Computed properties of Al3P3N8 (R-3m)

Al3P3N8 was built from Al3V3N8 (R-3m; itself made from Ge3N4 by substitution) by replacing V by P.

PBE: plane-wave DFT (VASP), gave the structure
PET-OMAD-S: machine-learned potential, relaxed for itself

Computing times, on virtual CPUs of a shared server
Method | k-points | One run
PBE (VASP) | 6×6×6 | 3 min on 1 CPU
PET-OMAD-S | n/a | under 1 s on 1 CPU
One run is the wall time to compute the 14-atom cell from scratch, at fixed geometry with those k-points, plus any analysis of its bands, orbitals and charges, which differs between methods.

The formation energy's elemental references include orthorhombic P.

The crystal is trigonal (R-3m). Its primitive cell in fractional coordinates:
a, b, c = 5.567, 5.567, 5.567 Å; α, β, γ = 58.83°, 58.83°, 58.83°
N 0.2408 0.7557 0.2408
N 0.7592 0.7592 0.2443
N 0.2443 0.7592 0.7592
N 0.7502 0.7502 0.7502
N 0.7557 0.2408 0.2408
N 0.2498 0.2498 0.2498
N 0.7592 0.2443 0.7592
N 0.2408 0.2408 0.7557
Al 0.5 0 0
Al 0 0 0.5
Al 0 0.5 0
P 0 0 0
P 0.6326 0.6326 0.6326
P 0.3674 0.3674 0.3674

Al has 6 N at 1.95 to 1.97 Å.

Property | PBE | PET-OMAD-S
Band gap (eV) | 0.56 | n/a
Formation energy (eV/atom) | −0.623 | −0.820
Volume per atom (Å³) | 8.48 | 8.34
Bulk modulus (GPa) | n/a | 277
Harmonic-mean electron mass (m_e) | 0.292 | n/a

In PBE the gap is direct; the valence edge is mainly N p.

At 0 K, PET-OMAD-S finds no imaginary vibration at the zone centre.